Relaxed structures from a DFT study of interstitial Ar in Al2O3 (R-3c)

They can include metastable forms and reference structures, such as a clean host or a free molecule. Learned potentials proposed many of the starting structures, and made any amorphous part.

A periodic cell (Al32ArO48, charge +2), relaxed in HSE06:
81
Lattice="-4.7595 -8.2436 0 -9.5189 0 0 -4.7595 -2.7479 -8.6638" pbc="T T T"
Al -9.467 -8.247 -8.599
Al -14.218 -8.261 -8.357
Al -11.869 -4.126 -8.386
Al -7.107 -4.181 -8.315
O -13.302 -9.684 -7.561
O -13.536 -6.766 -7.552
O -6.193 -5.56 -7.552
O -10.93 -5.504 -7.614
O -13.503 -4.284 -7.556
O -8.77 -4.297 -7.554
O -6.391 -2.672 -7.572
O -8.63 -9.567 -7.492
O -15.891 -8.394 -7.532
O -10.977 -8.368 -7.459
O -8.786 -6.915 -7.462
O -11.145 -2.653 -7.547
Al -4.748 -2.832 -6.806
Al -11.905 -6.856 -6.743
Al -7.067 -6.917 -6.679
Al -9.494 -2.785 -6.7
Al -16.577 -9.69 -6.222
Al -11.948 -9.692 -6.205
Al -14.261 -5.589 -6.23
Al -9.511 -5.478 -6.246
Al -9.529 -8.288 -6.052
O -10.239 -9.853 -5.476
O -12.681 -8.152 -5.532
O -10.457 -6.863 -5.499
O -5.561 -4.136 -5.477
O -14.973 -9.783 -5.377
O -7.847 -8.207 -5.426
O -15.201 -6.924 -5.365
O -7.895 -5.695 -5.375
O -12.609 -5.641 -5.402
O -10.238 -4.035 -5.395
O -12.832 -2.835 -5.433
O -8.058 -2.821 -5.382
Al -14.241 -8.281 -4.552
Al -11.875 -4.174 -4.561
Al -7.206 -4.235 -4.537
Al -4.884 -3.065 -4.262
Al -11.811 -6.914 -4.102
Al -9.5 -2.794 -4.06
Al -7.157 -6.935 -4.003
O -11.509 -8.628 -3.506
Ar -3.877 -1.301 -3.398
O -13.5 -7.016 -3.251
O -3.822 -4.16 -3.277
O -6.163 -8.302 -3.194
O -10.373 -7.862 -3.229
O -11.142 -5.383 -3.239
O -6.359 -5.419 -3.245
O -8.562 -4.15 -3.205
O -6.369 -2.972 -3.244
O -11.129 -2.894 -3.2
O -8.837 -1.351 -3.169
O -8.508 -6.874 -2.882
Al -4.714 -5.544 -2.484
Al -9.488 -5.48 -2.369
Al -7.173 -1.571 -2.324
Al -2.011 -1.449 -2.19
Al -14.145 -8.229 -1.912
Al -11.844 -4.166 -1.912
Al -7.08 -4.218 -1.889
Al -9.406 -8.054 -1.697
O -5.441 -6.776 -1.081
O -12.767 -5.535 -1.088
O -10.193 -4.24 -1.064
O -5.404 -4.238 -1.093
O -5.599 -1.337 -1.143
O -7.767 -8.459 -1.014
O -12.565 -8.365 -1.005
O -10.207 -6.687 -0.952
O -7.79 -2.698 -1.035
O -3.036 -2.68 -1.046
O -10.287 -1.374 -0.961
O -7.946 -5.466 -0.89
Al -4.746 -2.718 -0.27
Al -11.842 -6.863 -0.189
Al -7.073 -6.931 -0.213
Al -9.447 -2.804 -0.192

A periodic cell (Al32ArO48, charge +1, net moment 1 μB), relaxed in HSE06:
81
Lattice="-4.7595 -8.2436 0 -9.5189 0 0 -4.7595 -2.7479 -8.6638" pbc="T T T"
Al -14.287 -8.288 -8.438
Al -11.884 -4.128 -8.413
Al -7.119 -4.125 -8.382
Al -9.5 -8.236 -8.346
O -13.428 -6.83 -7.699
O -6.165 -5.6 -7.657
O -6.409 -2.561 -7.651
O -13.363 -9.61 -7.562
O -15.931 -8.385 -7.582
O -10.933 -5.481 -7.586
O -13.557 -4.27 -7.571
O -8.583 -9.621 -7.533
O -11.147 -8.36 -7.546
O -8.77 -6.745 -7.541
O -8.757 -4.214 -7.526
O -11.191 -2.653 -7.543
Al -4.772 -2.718 -6.771
Al -11.798 -6.877 -6.738
Al -7.129 -6.908 -6.726
Al -9.537 -2.723 -6.721
Al -14.168 -5.751 -6.553
Al -16.684 -9.624 -6.224
Al -11.903 -9.588 -6.233
Al -9.494 -5.482 -6.237
O -6.133 -3.739 -5.976
O -15.172 -6.986 -5.527
O -12.513 -5.649 -5.498
O -15.07 -9.728 -5.38
O -10.227 -9.702 -5.367
O -12.621 -8.123 -5.398
O -7.868 -8.134 -5.382
O -10.401 -6.867 -5.41
O -7.851 -5.615 -5.353
O -10.235 -4.001 -5.392
O -12.913 -2.811 -5.353
O -8.176 -2.629 -5.374
Ar -5.028 -4.862 -4.661
Al -14.282 -8.253 -4.568
Al -9.518 -8.197 -4.558
Al -7.358 -4.015 -4.586
Al -11.843 -4.135 -4.547
Al -11.895 -6.876 -4.092
Al -9.582 -2.68 -4.06
Al -7.173 -6.873 -4.025
Al -4.69 -2.579 -3.933
O -6.393 -2.891 -3.289
O -10.975 -8.243 -3.238
O -6.199 -8.222 -3.232
O -8.825 -6.959 -3.232
O -13.546 -6.933 -3.227
O -11.191 -5.375 -3.249
O -8.632 -4.073 -3.237
O -11.182 -2.827 -3.223
O -8.79 -1.228 -3.228
O -3.985 -1.169 -3.191
O -6.504 -5.481 -3.026
O -3.795 -3.995 -3.024
Al -9.54 -5.483 -2.41
Al -7.132 -1.367 -2.403
Al -2.349 -1.332 -2.353
Al -4.751 -5.503 -2.239
Al -14.258 -8.216 -1.915
Al -9.514 -8.216 -1.891
Al -7.136 -4.157 -1.889
Al -11.903 -4.096 -1.86
O -12.621 -8.361 -1.056
O -7.859 -8.334 -1.066
O -10.266 -6.761 -1.073
O -8.1 -5.504 -1.067
O -10.243 -4.246 -1.107
O -7.846 -2.63 -1.111
O -5.667 -1.376 -1.084
O -10.425 -1.349 -1.08
O -5.45 -6.764 -1.012
O -12.812 -5.492 -1.011
O -5.492 -4.232 -1.012
O -3.079 -2.593 -1.016
Al -9.512 -2.749 -0.367
Al -11.893 -6.88 -0.212
Al -7.149 -6.846 -0.249
Al -4.74 -2.732 -0.212

A periodic cell (Al32ArO48), relaxed in HSE06:
81
Lattice="-4.7595 -8.2436 0 -9.5189 0 0 -4.7595 -2.7479 -8.6638" pbc="T T T"
Al -14.3 -8.24 -8.41
Al -11.883 -4.118 -8.436
Al -7.131 -4.088 -8.396
Al -9.517 -8.23 -8.315
O -6.225 -5.566 -7.688
O -13.551 -4.218 -7.651
O -6.456 -2.522 -7.673
O -13.39 -9.584 -7.562
O -15.953 -8.381 -7.591
O -11.18 -8.308 -7.554
O -13.525 -6.734 -7.632
O -10.947 -5.472 -7.596
O -11.187 -2.645 -7.559
O -8.592 -9.614 -7.53
O -8.781 -6.737 -7.536
O -8.775 -4.206 -7.541
Al -4.821 -2.725 -6.793
Al -7.125 -6.896 -6.729
Al -11.886 -6.823 -6.737
Al -9.539 -2.715 -6.733
Al -14.301 -5.501 -6.481
Al -11.911 -9.565 -6.28
Al -16.691 -9.629 -6.226
Al -9.51 -5.479 -6.236
O -5.814 -3.899 -5.892
O -15.201 -6.985 -5.543
O -12.54 -5.581 -5.494
O -15.05 -9.737 -5.401
O -10.254 -9.701 -5.4
O -12.634 -8.1 -5.405
O -7.89 -8.133 -5.388
O -10.43 -6.854 -5.409
O -7.841 -5.61 -5.371
O -10.231 -3.997 -5.397
O -12.88 -2.791 -5.373
O -8.119 -2.653 -5.427
Al -7.219 -4.008 -4.713
Al -14.29 -8.259 -4.586
Al -9.542 -8.213 -4.573
Al -11.851 -4.103 -4.522
Ar -5.002 -5.119 -4.301
Al -11.892 -6.873 -4.085
Al -9.523 -2.719 -4.081
Al -7.2 -6.892 -4.015
Al -4.682 -2.621 -4.016
O -10.979 -8.263 -3.254
O -6.191 -8.247 -3.251
O -8.585 -4.105 -3.278
O -6.367 -2.933 -3.314
O -8.768 -1.262 -3.252
O -13.494 -7.016 -3.154
O -8.858 -6.97 -3.246
O -11.182 -5.374 -3.244
O -11.109 -2.813 -3.225
O -4 -1.185 -3.228
O -3.703 -3.891 -3.029
O -6.601 -5.638 -2.848
Al -9.531 -5.477 -2.407
Al -7.122 -1.399 -2.425
Al -2.357 -1.35 -2.38
Al -4.752 -5.558 -2.162
Al -14.241 -8.253 -1.914
Al -9.526 -8.219 -1.917
Al -7.156 -4.179 -1.918
Al -11.887 -4.071 -1.854
O -12.599 -8.374 -1.067
O -7.87 -8.319 -1.101
O -10.272 -6.759 -1.081
O -10.243 -4.23 -1.106
O -7.841 -2.645 -1.13
O -10.428 -1.351 -1.087
O -5.665 -1.385 -1.102
O -5.416 -6.798 -0.963
O -12.802 -5.474 -1.004
O -8.138 -5.47 -1.006
O -5.489 -4.235 -1.025
O -3.083 -2.571 -1.018
Al -7.155 -6.838 -0.268
Al -9.504 -2.743 -0.333
Al -11.892 -6.881 -0.22
Al -4.741 -2.732 -0.222

A periodic cell (Al32ArO48, charge -1, net moment 1 μB), relaxed in HSE06:
81
Lattice="-4.7595 -8.2436 0 -9.5189 0 0 -4.7595 -2.7479 -8.6638" pbc="T T T"
Al -14.302 -8.254 -8.429
Al -11.905 -4.136 -8.381
Al -9.543 -8.245 -8.345
Al -7.068 -4.1 -8.214
O -6.308 -5.787 -7.86
O -11.193 -10.674 -7.697
O -13.398 -9.58 -7.561
O -15.954 -8.43 -7.581
O -11.201 -8.279 -7.565
O -13.538 -6.766 -7.606
O -8.814 -6.762 -7.552
O -10.924 -5.471 -7.591
O -13.587 -4.276 -7.605
O -8.624 -9.649 -7.53
O -8.757 -4.213 -7.511
O -11.192 -2.668 -7.523
Al -7.223 -7.002 -6.736
Al -11.868 -6.813 -6.727
Al -4.862 -2.769 -6.714
Al -9.516 -2.72 -6.703
Al -14.55 -5.598 -6.643
Al -11.912 -9.536 -6.277
O -6.09 -4.115 -6.266
Al -16.699 -9.689 -6.211
Al -9.518 -5.5 -6.205
O -15.294 -7.019 -5.543
O -12.18 -5.593 -5.452
O -15.034 -9.735 -5.38
O -10.282 -9.72 -5.405
O -7.894 -8.203 -5.388
O -12.642 -8.08 -5.393
O -10.327 -6.945 -5.403
O -7.879 -5.656 -5.37
O -10.164 -3.969 -5.372
O -12.873 -2.819 -5.363
O -8.074 -2.637 -5.396
Ar -4.685 -5.12 -4.677
Al -7.1 -4.032 -4.716
Al -14.295 -8.24 -4.571
Al -9.509 -8.273 -4.547
Al -11.783 -4.085 -4.527
Al -7.172 -6.851 -4.06
Al -11.826 -6.843 -4.098
Al -9.483 -2.706 -4.059
Al -4.813 -2.675 -3.904
O -8.571 -4.086 -3.256
O -10.97 -8.22 -3.217
O -6.213 -8.21 -3.229
O -13.505 -6.965 -3.179
O -8.8 -6.966 -3.222
O -11.152 -5.353 -3.202
O -11.132 -2.809 -3.209
O -8.797 -1.217 -3.215
O -4.025 -1.212 -3.203
O -6.458 -5.419 -3.107
O -6.439 -2.753 -3.07
O -3.787 -3.983 -2.965
Al -9.496 -5.467 -2.419
Al -7.156 -1.297 -2.34
Al -2.384 -1.334 -2.319
Al -4.745 -5.467 -2.244
Al -14.279 -8.198 -1.915
Al -9.518 -8.208 -1.888
Al -7.129 -4.091 -1.941
Al -11.895 -4.081 -1.837
O -7.878 -8.302 -1.085
O -10.264 -6.752 -1.056
O -8.083 -5.462 -1.069
O -10.21 -4.252 -1.138
O -7.867 -2.617 -1.058
O -10.435 -1.325 -1.054
O -12.639 -8.344 -1.037
O -5.468 -6.725 -1.047
O -12.81 -5.485 -0.991
O -5.499 -4.218 -1.011
O -3.103 -2.559 -1.032
O -5.675 -1.318 -1.018
Al -9.519 -2.752 -0.398
Al -7.165 -6.825 -0.276
Al -11.905 -6.88 -0.193
Al -4.738 -2.71 -0.213

A periodic cell (Al32ArO48, charge -2), relaxed in HSE06:
81
Lattice="-4.7595 -8.2436 0 -9.5189 0 0 -4.7595 -2.7479 -8.6638" pbc="T T T"
Al -14.308 -8.256 -8.444
Al -11.909 -4.141 -8.352
Al -9.551 -8.243 -8.34
Al -7.042 -4.106 -8.194
O -6.324 -5.878 -7.922
O -11.202 -10.634 -7.695
O -13.41 -9.572 -7.572
O -15.955 -8.45 -7.581
O -11.216 -8.247 -7.576
O -13.531 -6.783 -7.604
O -10.916 -5.468 -7.573
O -13.579 -4.287 -7.592
O -8.626 -9.644 -7.528
O -8.818 -6.766 -7.54
O -8.744 -4.217 -7.505
O -11.198 -2.667 -7.504
Al -7.235 -7.03 -6.738
Al -11.866 -6.794 -6.714
Al -14.579 -5.642 -6.7
Al -4.871 -2.766 -6.672
Al -9.517 -2.717 -6.707
O -6.128 -4.183 -6.472
Al -11.916 -9.5 -6.301
Al -16.703 -9.697 -6.203
Al -9.505 -5.494 -6.189
O -15.31 -7.061 -5.563
O -10.295 -9.628 -5.458
O -15.033 -9.738 -5.372
O -7.894 -8.207 -5.383
O -12.648 -8.058 -5.39
O -10.311 -6.933 -5.383
O -12.142 -5.575 -5.43
O -7.853 -5.646 -5.369
O -10.154 -3.964 -5.359
O -12.867 -2.82 -5.389
O -8.08 -2.612 -5.435
Al -6.978 -3.974 -4.89
Ar -14.216 -5.192 -4.753
Al -14.298 -8.248 -4.568
Al -9.502 -8.281 -4.538
Al -11.804 -4.063 -4.516
Al -11.812 -6.828 -4.087
Al -9.456 -2.724 -4.058
Al -7.162 -6.828 -4.047
Al -4.972 -2.729 -3.909
O -10.978 -8.2 -3.194
O -6.217 -8.221 -3.229
O -13.504 -6.972 -3.174
O -8.791 -6.967 -3.218
O -11.135 -5.352 -3.192
O -8.557 -4.068 -3.227
O -11.132 -2.807 -3.21
O -8.794 -1.221 -3.205
O -4.056 -1.236 -3.217
O -6.417 -5.478 -3.044
O -3.782 -4.035 -3.016
O -6.359 -2.659 -2.821
Al -9.475 -5.456 -2.425
Al -2.416 -1.347 -2.336
Al -7.172 -1.25 -2.285
Al -4.741 -5.474 -2.243
Al -7.111 -4.074 -1.969
Al -14.3 -8.199 -1.912
Al -9.522 -8.21 -1.882
Al -11.901 -4.094 -1.85
O -10.205 -4.261 -1.157
O -7.875 -8.302 -1.095
O -10.267 -6.75 -1.053
O -8.083 -5.459 -1.072
O -3.126 -2.571 -1.059
O -12.661 -8.332 -1.02
O -5.456 -6.738 -1.027
O -12.802 -5.488 -0.99
O -5.479 -4.231 -0.989
O -7.878 -2.61 -1.014
O -10.45 -1.331 -1.044
O -5.664 -1.249 -0.924
Al -9.527 -2.762 -0.423
Al -7.166 -6.816 -0.288
Al -11.909 -6.881 -0.181
Al -4.745 -2.701 -0.212

A periodic cell (Al32ArO48, charge +4), relaxed in DD-RSH-CAM:
81
Lattice="-4.7595 -8.2436 0 -9.5189 0 0 -4.7595 -2.7479 -8.6638" pbc="T T T"
Al -9.489 -8.268 -8.623
Al -11.886 -4.142 -8.377
Al -14.255 -8.273 -8.321
Al -7.113 -4.192 -8.296
O -13.528 -6.797 -7.559
O -10.946 -5.502 -7.638
O -13.518 -4.293 -7.567
O -6.402 -2.684 -7.562
O -13.315 -9.672 -7.537
O -8.658 -9.567 -7.488
O -15.915 -8.406 -7.523
O -11.03 -8.392 -7.52
O -8.8 -6.921 -7.505
O -6.192 -5.567 -7.547
O -8.779 -4.3 -7.546
O -11.157 -2.654 -7.548
Al -11.898 -6.849 -6.798
Al -4.76 -2.84 -6.807
Al -7.085 -6.926 -6.726
Al -9.508 -2.793 -6.668
Al -9.537 -5.465 -6.256
Al -16.574 -9.697 -6.202
Al -11.949 -9.721 -6.195
Al -14.273 -5.585 -6.246
Al -9.532 -8.293 -6.1
O -10.512 -6.85 -5.637
O -10.257 -9.83 -5.471
O -5.578 -4.151 -5.47
O -14.964 -9.788 -5.357
O -12.575 -8.186 -5.375
O -7.853 -8.209 -5.43
O -15.183 -6.952 -5.387
O -7.918 -5.737 -5.361
O -12.631 -5.634 -5.411
O -10.247 -4.032 -5.392
O -12.851 -2.824 -5.421
O -8.073 -2.841 -5.375
Al -7.224 -4.254 -4.556
Al -11.877 -4.154 -4.568
Al -14.216 -8.305 -4.547
Al -4.888 -3.083 -4.282
Al -11.919 -6.826 -4.158
Al -7.059 -6.975 -4.125
Al -9.483 -2.791 -4.046
O -9.778 -7.629 -3.782
O -13.514 -7.029 -3.25
O -3.833 -4.179 -3.281
O -6.376 -2.917 -3.262
Ar -3.925 -1.387 -3.279
O -6.18 -8.314 -3.199
O -6.428 -5.465 -3.249
O -11.139 -5.398 -3.244
O -8.575 -4.179 -3.206
O -11.12 -2.897 -3.19
O -8.715 -1.294 -3.207
O -10.885 -8.022 -3.037
O -8.833 -7.083 -2.941
Al -4.749 -5.552 -2.49
Al -9.552 -5.406 -2.282
Al -7.121 -1.526 -2.33
Al -2.009 -1.463 -2.182
Al -14.141 -8.237 -1.9
Al -11.889 -4.163 -1.906
Al -7.112 -4.206 -1.902
Al -9.481 -8.161 -1.355
O -5.445 -6.794 -1.092
O -12.793 -5.539 -1.091
O -5.441 -4.27 -1.115
O -7.806 -2.693 -1.065
O -5.615 -1.404 -1.077
O -12.53 -8.372 -1.047
O -7.78 -8.435 -0.991
O -8.022 -5.558 -1.026
O -10.229 -4.24 -1.042
O -3.045 -2.675 -1.03
O -10.281 -1.375 -0.984
O -10.246 -6.687 -0.923
Al -7.056 -6.922 -0.182
Al -11.886 -6.85 -0.168
Al -9.452 -2.798 -0.203
Al -4.748 -2.797 -0.228

A periodic cell (Al32ArO48, charge +3, net moment 1 μB), relaxed in DD-RSH-CAM:
81
Lattice="-4.7595 -8.2436 0 -9.5189 0 0 -4.7595 -2.7479 -8.6638" pbc="T T T"
Al -7.143 -4.198 -8.616
Al -9.55 -8.302 -8.395
Al -11.879 -4.151 -8.374
Al -14.328 -8.269 -8.314
O -13.373 -9.643 -7.577
O -8.606 -9.642 -7.571
O -15.981 -8.364 -7.565
O -11.221 -8.398 -7.568
O -13.594 -6.766 -7.574
O -8.831 -6.789 -7.574
O -10.978 -5.533 -7.568
O -13.55 -4.297 -7.637
O -11.217 -2.651 -7.565
O -6.332 -5.427 -7.467
O -8.69 -4.244 -7.495
O -6.484 -2.807 -7.478
Al -4.72 -2.786 -6.801
Al -9.571 -2.742 -6.818
Al -11.921 -6.891 -6.715
Al -7.203 -6.922 -6.707
Al -16.703 -9.593 -6.264
Al -9.598 -5.556 -6.26
Al -14.245 -5.533 -6.259
Al -11.915 -9.56 -6.221
Al -7.139 -4.118 -6.073
O -10.233 -9.731 -5.462
O -15.047 -9.624 -5.483
O -7.917 -5.622 -5.462
O -10.296 -3.978 -5.473
O -5.434 -4.006 -5.51
O -12.796 -2.773 -5.455
O -8.124 -2.72 -5.475
O -12.662 -8.12 -5.403
O -7.892 -8.123 -5.392
O -10.478 -6.893 -5.387
O -15.237 -6.825 -5.389
O -12.629 -5.637 -5.418
Al -9.535 -8.252 -4.562
Al -14.313 -8.153 -4.567
Al -11.912 -4.169 -4.591
Al -9.696 -2.499 -4.28
Al -4.627 -2.732 -4.233
Al -11.929 -6.916 -4.078
Al -7.156 -6.846 -4.037
Ar -8.856 -4.378 -3.451
O -6.775 -3.572 -3.397
O -6.215 -8.285 -3.255
O -3.861 -4.141 -3.281
O -11.187 -2.882 -3.304
O -8.802 -1.309 -3.266
O -4.009 -1.275 -3.277
O -11 -8.261 -3.206
O -13.568 -7.033 -3.224
O -8.852 -7.026 -3.195
O -11.247 -5.453 -3.2
O -6.114 -2.491 -3.213
O -6.436 -5.623 -2.942
Al -2.383 -1.405 -2.491
Al -4.731 -5.553 -2.398
Al -7.221 -1.289 -2.312
Al -9.798 -5.833 -2.176
Al -9.523 -8.39 -1.911
Al -14.344 -8.27 -1.903
Al -11.957 -4.166 -1.926
Al -7.083 -4.379 -1.667
O -7.85 -2.767 -1.167
O -12.688 -8.428 -1.051
O -7.869 -8.422 -1.09
O -12.856 -5.555 -1.082
O -10.306 -4.316 -1.06
O -3.143 -2.684 -1.105
O -10.454 -1.469 -1.112
O -10.323 -6.942 -0.972
O -8.195 -5.593 -1.017
O -5.459 -4.296 -1.032
O -5.687 -1.417 -0.987
O -5.514 -6.871 -0.945
Al -9.471 -2.804 -0.288
Al -11.973 -6.929 -0.209
Al -7.202 -6.944 -0.208
Al -4.765 -2.824 -0.222

A periodic cell (Al32ArO48, charge +2), relaxed in DD-RSH-CAM:
81
Lattice="-4.7595 -8.2436 0 -9.5189 0 0 -4.7595 -2.7479 -8.6638" pbc="T T T"
Al -9.464 -8.245 -8.602
Al -14.211 -8.26 -8.356
Al -11.874 -4.122 -8.387
Al -7.109 -4.184 -8.318
O -13.294 -9.683 -7.555
O -13.532 -6.763 -7.552
O -6.192 -5.56 -7.55
O -10.931 -5.499 -7.615
O -13.508 -4.285 -7.56
O -8.771 -4.3 -7.554
O -6.391 -2.677 -7.577
O -8.631 -9.568 -7.492
O -15.888 -8.395 -7.535
O -10.973 -8.37 -7.458
O -8.786 -6.92 -7.458
O -11.146 -2.651 -7.547
Al -4.749 -2.832 -6.806
Al -11.903 -6.857 -6.739
Al -7.066 -6.921 -6.678
Al -9.495 -2.785 -6.696
Al -16.576 -9.691 -6.228
Al -11.949 -9.698 -6.205
Al -14.262 -5.591 -6.231
Al -9.511 -5.482 -6.248
Al -9.529 -8.286 -6.067
O -10.238 -9.851 -5.491
O -12.671 -8.157 -5.522
O -10.459 -6.867 -5.505
O -5.556 -4.142 -5.474
O -14.976 -9.786 -5.377
O -7.847 -8.208 -5.44
O -15.202 -6.929 -5.37
O -7.893 -5.691 -5.374
O -12.607 -5.649 -5.402
O -10.237 -4.036 -5.396
O -12.834 -2.834 -5.427
O -8.063 -2.825 -5.381
Al -14.241 -8.282 -4.553
Al -11.876 -4.18 -4.563
Al -7.203 -4.235 -4.535
Al -4.888 -3.075 -4.267
Al -11.811 -6.917 -4.099
Al -9.503 -2.793 -4.058
Al -7.156 -6.926 -3.998
O -11.509 -8.617 -3.48
Ar -3.885 -1.305 -3.395
O -3.822 -4.162 -3.282
O -6.166 -8.3 -3.196
O -10.394 -7.848 -3.2
O -13.505 -7.019 -3.249
O -11.144 -5.378 -3.239
O -6.358 -5.417 -3.239
O -8.559 -4.15 -3.208
O -6.37 -2.973 -3.246
O -11.133 -2.892 -3.197
O -8.837 -1.35 -3.174
O -8.513 -6.87 -2.885
Al -4.712 -5.542 -2.485
Al -9.487 -5.473 -2.372
Al -7.178 -1.573 -2.328
Al -2.007 -1.447 -2.19
Al -14.144 -8.233 -1.913
Al -11.84 -4.165 -1.909
Al -7.077 -4.221 -1.887
Al -9.409 -8.042 -1.698
O -5.433 -6.774 -1.08
O -12.766 -5.531 -1.085
O -10.187 -4.242 -1.066
O -5.404 -4.237 -1.089
O -3.039 -2.675 -1.052
O -5.6 -1.336 -1.143
O -7.773 -8.457 -1.014
O -12.569 -8.361 -1.001
O -7.788 -2.694 -1.04
O -10.29 -1.382 -0.968
O -10.198 -6.68 -0.944
O -7.941 -5.47 -0.889
Al -4.751 -2.713 -0.272
Al -11.835 -6.859 -0.191
Al -7.068 -6.936 -0.215
Al -9.445 -2.804 -0.193

A periodic cell (Al32ArO48, charge +1, net moment 1 μB), relaxed in DD-RSH-CAM:
81
Lattice="-4.7595 -8.2436 0 -9.5189 0 0 -4.7595 -2.7479 -8.6638" pbc="T T T"
Al -14.279 -8.293 -8.442
Al -9.496 -8.233 -8.35
Al -11.885 -4.129 -8.412
Al -7.122 -4.118 -8.389
O -13.429 -6.834 -7.696
O -6.42 -2.554 -7.654
O -13.365 -9.613 -7.562
O -15.931 -8.387 -7.588
O -6.154 -5.59 -7.641
O -10.929 -5.483 -7.585
O -13.559 -4.278 -7.565
O -8.584 -9.621 -7.534
O -11.139 -8.36 -7.548
O -8.765 -6.744 -7.538
O -8.757 -4.217 -7.527
O -11.192 -2.65 -7.546
Al -4.779 -2.709 -6.779
Al -11.784 -6.884 -6.738
Al -7.123 -6.91 -6.724
Al -9.539 -2.725 -6.72
Al -14.157 -5.769 -6.557
Al -16.684 -9.619 -6.227
Al -11.907 -9.581 -6.238
Al -9.489 -5.482 -6.239
O -6.14 -3.712 -5.943
O -15.167 -7.001 -5.536
O -12.499 -5.668 -5.502
O -15.073 -9.731 -5.382
O -10.226 -9.695 -5.367
O -12.619 -8.124 -5.394
O -7.868 -8.129 -5.381
O -10.397 -6.866 -5.41
O -10.239 -4.002 -5.395
O -12.919 -2.81 -5.352
O -8.181 -2.633 -5.378
O -7.848 -5.608 -5.345
Ar -5.03 -4.876 -4.685
Al -14.284 -8.256 -4.568
Al -9.519 -8.194 -4.558
Al -7.377 -4.007 -4.572
Al -11.843 -4.137 -4.549
Al -11.894 -6.88 -4.091
Al -9.587 -2.676 -4.065
Al -7.179 -6.87 -4.015
Al -4.685 -2.575 -3.928
O -11.191 -5.372 -3.255
O -6.39 -2.89 -3.289
O -10.974 -8.245 -3.234
O -6.2 -8.22 -3.231
O -8.829 -6.959 -3.231
O -13.546 -6.937 -3.225
O -8.635 -4.074 -3.239
O -11.179 -2.825 -3.227
O -8.795 -1.227 -3.229
O -3.99 -1.171 -3.187
O -6.504 -5.476 -3.023
O -3.791 -4 -3.027
Al -9.545 -5.482 -2.408
Al -7.136 -1.367 -2.398
Al -2.35 -1.33 -2.353
Al -4.752 -5.505 -2.233
Al -14.257 -8.215 -1.918
Al -9.514 -8.217 -1.892
Al -7.132 -4.162 -1.884
Al -11.907 -4.092 -1.865
O -12.621 -8.363 -1.054
O -7.859 -8.335 -1.07
O -10.264 -6.76 -1.07
O -8.099 -5.508 -1.067
O -10.244 -4.244 -1.11
O -7.85 -2.632 -1.11
O -5.67 -1.374 -1.081
O -10.427 -1.349 -1.085
O -5.446 -6.759 -1.018
O -12.813 -5.492 -1.016
O -5.485 -4.232 -1.012
O -3.078 -2.59 -1.012
Al -9.518 -2.748 -0.372
Al -11.893 -6.877 -0.213
Al -7.143 -6.855 -0.244
Al -4.741 -2.732 -0.209

A periodic cell (Al32ArO48), relaxed in DD-RSH-CAM:
81
Lattice="-4.7595 -8.2436 0 -9.5189 0 0 -4.7595 -2.7479 -8.6638" pbc="T T T"
Al -14.296 -8.241 -8.414
Al -11.885 -4.118 -8.438
Al -7.135 -4.092 -8.401
Al -9.518 -8.233 -8.308
O -6.22 -5.562 -7.685
O -13.551 -4.227 -7.65
O -6.463 -2.525 -7.67
O -13.391 -9.584 -7.561
O -15.952 -8.38 -7.593
O -13.531 -6.73 -7.63
O -10.947 -5.474 -7.598
O -11.189 -2.643 -7.562
O -8.595 -9.618 -7.526
O -11.18 -8.311 -7.549
O -8.783 -6.738 -7.535
O -8.777 -4.208 -7.545
Al -4.828 -2.728 -6.788
Al -7.126 -6.897 -6.726
Al -11.885 -6.824 -6.734
Al -9.541 -2.715 -6.734
Al -14.305 -5.501 -6.488
Al -11.912 -9.561 -6.279
Al -16.692 -9.626 -6.229
Al -9.509 -5.479 -6.239
O -5.804 -3.899 -5.888
O -15.208 -6.987 -5.546
O -12.529 -5.588 -5.495
O -15.049 -9.739 -5.405
O -10.251 -9.698 -5.396
O -12.636 -8.1 -5.401
O -7.89 -8.131 -5.385
O -10.428 -6.854 -5.408
O -7.84 -5.603 -5.37
O -10.228 -3.994 -5.4
O -12.88 -2.785 -5.365
O -8.122 -2.653 -5.433
Al -7.218 -3.997 -4.727
Al -14.297 -8.261 -4.589
Al -9.542 -8.209 -4.571
Al -11.844 -4.1 -4.524
Ar -4.991 -5.124 -4.296
Al -11.89 -6.877 -4.084
Al -9.523 -2.717 -4.082
Al -7.206 -6.888 -4.007
Al -4.671 -2.612 -4.006
O -10.977 -8.264 -3.252
O -6.191 -8.244 -3.251
O -8.583 -4.103 -3.28
O -6.362 -2.929 -3.323
O -8.768 -1.262 -3.254
O -8.859 -6.97 -3.242
O -11.181 -5.371 -3.25
O -11.104 -2.809 -3.227
O -4 -1.181 -3.223
O -13.494 -7.025 -3.148
O -3.684 -3.882 -3.032
O -6.602 -5.63 -2.854
Al -9.535 -5.476 -2.408
Al -7.123 -1.399 -2.421
Al -2.352 -1.347 -2.378
Al -4.761 -5.569 -2.155
Al -14.239 -8.256 -1.916
Al -9.525 -8.218 -1.916
Al -7.155 -4.185 -1.922
Al -11.887 -4.069 -1.857
O -12.6 -8.375 -1.063
O -7.87 -8.32 -1.099
O -10.273 -6.758 -1.079
O -10.244 -4.23 -1.109
O -7.843 -2.648 -1.135
O -10.428 -1.351 -1.091
O -5.667 -1.384 -1.101
O -5.42 -6.794 -0.965
O -12.812 -5.479 -1.01
O -8.14 -5.476 -1.008
O -5.482 -4.244 -1.026
O -3.084 -2.569 -1.017
Al -7.157 -6.845 -0.261
Al -9.506 -2.744 -0.337
Al -11.893 -6.878 -0.217
Al -4.744 -2.734 -0.222
